Relaxed structures: V3Al

In V3Al, one Al atom in 8 was replaced by As or Hg. All runs used one cell of 32 atoms, in which the atoms and the lattice relaxed.

V3Al (Pm-3n), spin-polarized, relaxed in r2SCAN+rVV10:
{"group": "Pm-3n", "cell": {"a": 4.776}, "sites": [["Al", "2a", 0, 0, 0], ["V", "6d", 0, 0.25, 0.5]]}

As substituting for Al in V3Al (Pm-3n), 1 in 8, spin-polarized, relaxed in r2SCAN:
{"group": "Im-3", "cell": {"a": 9.55}, "sites": [["Al", "6b", 0, 0, 0.5], ["Al", "8c", 0.25, 0.25, 0.25], ["As", "2a", 0, 0, 0], ["V", "24g", 0, 0.1247, 0.2474], ["V", "24g", 0, 0.3758, 0.2505]]}

As substituting for Al in V3Al (Pm-3n), 1 in 8, spin-polarized, relaxed in PBEsol:
{"group": "Im-3", "cell": {"a": 9.487}, "sites": [["Al", "6b", 0, 0, 0.5], ["Al", "8c", 0.25, 0.25, 0.25], ["As", "2a", 0, 0, 0], ["V", "24g", 0, 0.1259, 0.2449], ["V", "24g", 0, 0.3785, 0.2503]]}

As substituting for Al in V3Al (Pm-3n), 1 in 8, spin-polarized, relaxed in r2SCAN+rVV10:
{"group": "Im-3", "cell": {"a": 9.53}, "sites": [["Al", "6b", 0, 0, 0.5], ["Al", "8c", 0.25, 0.25, 0.25], ["As", "2a", 0, 0, 0], ["V", "24g", 0, 0.1249, 0.2475], ["V", "24g", 0, 0.3758, 0.2504]]}

As substituting for Al in V3Al (Pm-3n), 1 in 8, spin-polarized, relaxed in HSE06 (doubtful: the cells may be in different spin or electronic states, so their differences needn't come from the stated change):
{"group": "Im-3", "cell": {"a": 9.546}, "sites": [["Al", "6b", 0, 0, 0.5], ["Al", "8c", 0.25, 0.25, 0.25], ["As", "2a", 0, 0, 0], ["V", "24g", 0, 0.1233, 0.2449], ["V", "24g", 0, 0.3704, 0.2506]]}

Hg substituting for Al in V3Al (Pm-3n), 1 in 8, spin-polarized, relaxed in r2SCAN:
{"group": "Im-3", "cell": {"a": 9.598}, "sites": [["Al", "6b", 0, 0, 0.5], ["Al", "8c", 0.25, 0.25, 0.25], ["Hg", "2a", 0, 0, 0], ["V", "24g", 0, 0.1257, 0.2576], ["V", "24g", 0, 0.3731, 0.2488]]}

Hg substituting for Al in V3Al (Pm-3n), 1 in 8, spin-polarized, relaxed in PBEsol:
{"group": "Im-3", "cell": {"a": 9.533}, "sites": [["Al", "6b", 0, 0, 0.5], ["Al", "8c", 0.25, 0.25, 0.25], ["Hg", "2a", 0, 0, 0], ["V", "24g", 0, 0.1256, 0.2583], ["V", "24g", 0, 0.3717, 0.2489]]}

Hg substituting for Al in V3Al (Pm-3n), 1 in 8, spin-polarized, relaxed in r2SCAN+rVV10:
{"group": "Im-3", "cell": {"a": 9.577}, "sites": [["Al", "6b", 0, 0, 0.5], ["Al", "8c", 0.25, 0.25, 0.25], ["Hg", "2a", 0, 0, 0], ["V", "24g", 0, 0.126, 0.2572], ["V", "24g", 0, 0.3735, 0.2489]]}
